Relaxed structures: SiS2

The amount of Pb in SiS2 was varied, by putting it in place of one Si atom in cells of 24 and 12 atoms. In each cell the atoms and the lattice relaxed.

SiS2 (I-42d), relaxed in OFR2 (VASP):
{"group": "I-42d", "cell": {"a": 5.472, "c": 8.671}, "sites": [["S", "8d", 0.226, 0.25, 0.125], ["Si", "4a", 0, 0, 0]]}

Pb substituting for Si in SiS2 (I-42d), 12.5% Pb, relaxed in HSE06 (VASP):
{"group": "I-4", "cell": {"a": 7.992, "c": 17.72}, "sites": [["Pb", "2d", 0, 0.5, 0.75], ["S", "8g", 0.0098, 0.2367, 0.0565], ["S", "8g", 0.0199, 0.7257, 0.314], ["S", "8g", 0.0247, 0.7644, 0.8229], ["S", "8g", 0.0301, 0.2273, 0.5621], ["Si", "2a", 0, 0, 0], ["Si", "2b", 0, 0, 0.5], ["Si", "2c", 0, 0.5, 0.25], ["Si", "8g", 0.2352, 0.256, 0.1203]]}

Pb substituting for Si in SiS2 (I-42d), 12.5% Pb, relaxed in PBEsol (VASP):
{"group": "I-4", "cell": {"a": 7.849, "c": 17.658}, "sites": [["Pb", "2d", 0, 0.5, 0.75], ["S", "8g", 0.0046, 0.243, 0.0561], ["S", "8g", 0.0147, 0.7321, 0.3138], ["S", "8g", 0.0184, 0.7723, 0.8235], ["S", "8g", 0.0233, 0.2335, 0.5623], ["Si", "2a", 0, 0, 0], ["Si", "2b", 0, 0, 0.5], ["Si", "2c", 0, 0.5, 0.25], ["Si", "8g", 0.2357, 0.2557, 0.1202]]}

Pb substituting for Si in SiS2 (I-42d), 12.5% Pb, relaxed in r2SCAN (VASP):
{"group": "I-4", "cell": {"a": 7.936, "c": 17.802}, "sites": [["Pb", "2d", 0, 0.5, 0.75], ["S", "8g", 0.0086, 0.2392, 0.0561], ["S", "8g", 0.018, 0.7278, 0.314], ["S", "8g", 0.0228, 0.7683, 0.8231], ["S", "8g", 0.0274, 0.2292, 0.5623], ["Si", "2a", 0, 0, 0], ["Si", "2b", 0, 0, 0.5], ["Si", "2c", 0, 0.5, 0.25], ["Si", "8g", 0.2354, 0.256, 0.1203]]}

Pb substituting for Si in SiS2 (I-42d), 12.5% Pb, relaxed in OFR2 (VASP):
{"group": "I-4", "cell": {"a": 7.816, "c": 17.771}, "sites": [["Pb", "2d", 0, 0.5, 0.75], ["S", "8g", 0.0053, 0.2439, 0.0559], ["S", "8g", 0.0142, 0.7326, 0.3137], ["S", "8g", 0.0183, 0.7726, 0.8233], ["S", "8g", 0.0221, 0.2336, 0.5626], ["Si", "2a", 0, 0, 0], ["Si", "2b", 0, 0, 0.5], ["Si", "2c", 0, 0.5, 0.25], ["Si", "8g", 0.2361, 0.2558, 0.1204]]}

Pb substituting for Si in SiS2 (I-42d), 25% Pb, relaxed in HSE06 (VASP):
{"group": "P-4", "cell": {"a": 5.672, "c": 9.188}, "sites": [["Pb", "1d", 0.5, 0.5, 0.5], ["S", "4h", 0.213, 0.7465, 0.1123], ["S", "4h", 0.2175, 0.2672, 0.3493], ["Si", "1a", 0, 0, 0], ["Si", "2g", 0, 0.5, 0.2304]]}

Pb substituting for Si in SiS2 (I-42d), 25% Pb, relaxed in PBEsol (VASP):
{"group": "P-4", "cell": {"a": 5.549, "c": 9.188}, "sites": [["Pb", "1d", 0.5, 0.5, 0.5], ["S", "4h", 0.2142, 0.2523, 0.3488], ["S", "4h", 0.2264, 0.7463, 0.1122], ["Si", "1a", 0, 0, 0], ["Si", "2g", 0, 0.5, 0.2306]]}

Pb substituting for Si in SiS2 (I-42d), 25% Pb, relaxed in r2SCAN (VASP):
{"group": "P-4", "cell": {"a": 5.616, "c": 9.268}, "sites": [["Pb", "1d", 0.5, 0.5, 0.5], ["S", "4h", 0.2152, 0.2607, 0.3486], ["S", "4h", 0.218, 0.7461, 0.1122], ["Si", "1a", 0, 0, 0], ["Si", "2g", 0, 0.5, 0.2306]]}

Pb substituting for Si in SiS2 (I-42d), 25% Pb, relaxed in OFR2 (VASP):
{"group": "P-4", "cell": {"a": 5.53, "c": 9.242}, "sites": [["Pb", "1d", 0.5, 0.5, 0.5], ["S", "4h", 0.214, 0.2519, 0.3493], ["S", "4h", 0.2268, 0.7461, 0.1124], ["Si", "1a", 0, 0, 0], ["Si", "2g", 0, 0.5, 0.2309]]}
